Relaxed structures: PbZrF6

The outermost plane of F on both faces of a (110) film of PbZrF6 was replaced by H, Cl or Br. The film has 24 atoms in its cell. They relaxed, at the in-plane lattice that an earlier step gave it.

A (110) film of PbZrF6, about 9 Å thick, relaxed in PBEsol:
24
Lattice="5.3684 0 0 0 6.7073 0 0 0 21.5907" pbc="T T F"
F 0.747 1.777 6.454
F 1.232 4.374 6.498
F 4.012 4.509 7.158
Pb 2.498 6.222 7.582
Zr 0.108 3.155 7.688
F 3.974 1.816 7.884
F 1.418 2.246 8.917
F 0.95 4.893 8.851
F 3.976 6.141 9.539
F 4.554 3.575 9.706
F 1.364 0.014 10.376
Pb 2.852 1.924 10.795
Zr 5.364 5.277 10.795
F 1.364 3.833 11.215
F 4.554 0.272 11.885
F 3.976 4.414 12.052
F 1.418 1.601 12.674
F 0.95 5.661 12.739
F 3.974 2.031 13.707
Zr 0.108 0.692 13.903
Pb 2.498 4.332 14.008
F 4.012 6.046 14.432
F 0.747 2.07 15.137
F 1.232 6.18 15.093

A (110) film of PbZrF6, about 9 Å thick, with H for the outermost F, relaxed in PBEsol:
24
Lattice="5.3684 0 0 0 6.7073 0 0 0 21.6866" pbc="T T F"
H 0.949 2.277 6.322
H 1.494 4.433 6.637
F 4.231 4.733 6.982
Pb 2.398 6.143 7.456
F 4.132 1.883 7.572
Zr 0.12 3.29 7.699
F 1.441 2.29 8.83
F 0.856 4.989 8.879
F 3.829 6.149 9.595
F 4.399 3.594 9.683
F 1.152 0.074 10.512
Pb 2.69 1.924 10.843
Zr 5.19 5.277 10.843
F 1.152 3.773 11.174
F 4.399 0.253 12.004
F 3.829 4.406 12.091
F 0.856 5.565 12.807
F 1.441 1.557 12.856
Zr 0.12 0.557 13.987
F 4.132 1.964 14.115
Pb 2.398 4.411 14.23
F 4.231 5.821 14.704
H 1.494 6.121 15.05
H 0.949 1.57 15.364

A (110) film of PbZrF6, about 9 Å thick, with Cl for the outermost F, relaxed in PBEsol:
24
Lattice="5.3684 0 0 0 6.7073 0 0 0 21.6866" pbc="T T F"
Cl 1.306 4.285 5.975
Cl 0.465 1.184 6.2
F 3.997 4.447 7.32
Pb 2.462 6.302 7.573
Zr 0.017 3.11 7.808
F 3.878 1.851 8.153
F 0.982 4.815 8.8
F 1.377 2.16 8.924
F 4.134 6.124 9.584
F 4.646 3.533 9.821
F 1.513 6.655 10.424
Pb 2.884 1.924 10.843
Zr 0.075 5.277 10.843
F 1.513 3.899 11.263
F 4.646 0.314 11.866
F 4.134 4.43 12.103
F 1.377 1.687 12.762
F 0.982 5.74 12.887
F 3.878 1.996 13.534
Zr 0.017 0.737 13.879
Pb 2.462 4.253 14.113
F 3.997 6.107 14.367
Cl 0.465 2.663 15.487
Cl 1.306 6.269 15.712

A (110) film of PbZrF6, about 9 Å thick, with Br for the outermost F, relaxed in PBEsol:
24
Lattice="5.3684 0 0 0 6.7073 0 0 0 21.6866" pbc="T T F"
Br 1.415 4.092 5.823
Br 0.12 0.928 6.137
F 4.043 4.453 7.336
Pb 2.528 6.291 7.52
Zr 5.357 3.071 7.857
F 3.796 1.899 8.285
F 1.039 4.747 8.769
F 1.317 2.044 8.919
F 4.214 6.099 9.545
F 4.695 3.526 9.873
F 1.594 6.616 10.427
Pb 2.888 1.924 10.843
Zr 0.129 5.277 10.843
F 1.594 3.938 11.26
F 4.695 0.321 11.813
F 4.214 4.455 12.141
F 1.317 1.803 12.768
F 1.039 5.807 12.917
F 3.796 1.948 13.401
Zr 5.357 0.776 13.83
Pb 2.528 4.263 14.166
F 4.043 6.101 14.35
Br 0.12 2.919 15.55
Br 1.415 6.462 15.864
